Ti2Mo3Co3 (Amm2)

Ti2Mo3Co3 was modelled from Nb2Mo3Co3 (Amm2; itself made from NbCo3 by substitution) by replacing Nb by Ti.

How was it computed?
VASP relaxed the cell in PBE, with PBE PAW potentials (Ti_sv, Co, Mo_sv), a 450 eV cutoff, Gaussian smearing of 0.1 eV. That geometry also served for r2SCAN (Quantum ESPRESSO). A copy was also relaxed with the machine-learned potential PET-OMat-S.

Computing times, on virtual CPUs of a shared server
Method | k-points | One run
PBE (VASP) | 8×8×8 | not given
r2SCAN (Quantum ESPRESSO) | 8×8×8 | 11 min on 16 CPUs
PET-OMat-S | n/a | under 1 s on 1 CPU
One run is the wall time to compute the 8-atom cell from scratch, at fixed geometry with those k-points, plus any analysis of its bands, orbitals and charges, which differs between methods.

A machine-learned potential finds that this structure, once disturbed, distorts and gains at least 127 meV per atom. The density of states is a broadened average over interpolated bands, and can be 20% or more from the value at the Fermi level itself. The properties listed below are for a state with no moment on Co.

Where are the atoms?
The crystal is orthorhombic (Amm2). Its primitive cell in fractional coordinates:
a, b, c = 4.317, 5.646, 5.646 Å; α, β, γ = 54.14°, 90°, 90°
Co 0 0.8266 0.8266
Co 0.5 0.1732 0.6793
Co 0.5 0.6793 0.1732
Ti 0.5 0.7003 0.7003
Ti 0 0.3213 0.3213
Mo 0 0.3135 0.808
Mo 0.5 0.1776 0.1776
Mo 0 0.808 0.3135

What does the calculation predict?
Property | Method and value
Formation energy (eV/atom) | PBE gives 0.096, PET-OMat-S gives 0.085
Volume per atom (Å³) | PBE gives 13.94, PET-OMat-S gives 13.94
Density of states at E_F (states/eV per atom) | PBE gives 1.37, r2SCAN gives 1.26

It has no band gap in PBE, and the states at the Fermi level are mainly Co d and Mo d.

What is known of its stability?
At 0 K, PET-OMat-S finds it unstable, with imaginary vibration at the zone centre (down to 115i cm⁻¹). In PBE it is unstable against its elements.